Relaxed structures: NiWO4

Films of NiWO4 with (001) faces were cut to different thicknesses. Each has the bulk's composition, and bare surfaces. The in-plane lattice was held at the bulk's, and all atoms relaxed.

The (001) surface of NiWO4 (P2/c), 4.9 Å film, spin-polarized, not the ground state, relaxed in PBEsol:
12
Lattice="4.5305 0 0 0 5.6236 0 0 0 17.1875" pbc="T T F"
O 0.91 0.05 6.484
O 0.909 2.763 6.485
W 0.426 4.218 7.387
Ni 1.744 1.406 7.509
O 3.176 4.217 7.696
O 3.501 1.405 8.1
O 1.007 4.219 9.087
O 1.332 1.406 9.492
Ni 2.764 4.217 9.678
W 4.082 1.405 9.8
O 3.599 2.86 10.703
O 3.598 5.574 10.704

The (001) surface of NiWO4 (P2/c), 7.3 Å film, spin-polarized, not the ground state, relaxed in PBEsol:
18
Lattice="4.5305 0 0 0 5.6236 0 0 0 19.634" pbc="T T F"
O 0.906 0.482 6.546
O 1.065 3.373 6.569
Ni 2.108 1.951 7.358
W 0.224 4.675 7.419
O 3.247 3.625 7.909
O 3.498 0.69 8.266
O 1.167 2.183 9.049
O 1.041 4.949 9.032
W 4.516 1.042 9.817
Ni 2.251 3.641 9.817
O 3.336 2.183 10.585
O 3.462 4.949 10.602
O 1.004 0.69 11.368
O 1.255 3.625 11.725
W 4.278 4.675 12.215
Ni 2.394 1.951 12.276
O 3.596 0.482 13.088
O 3.437 3.373 13.065
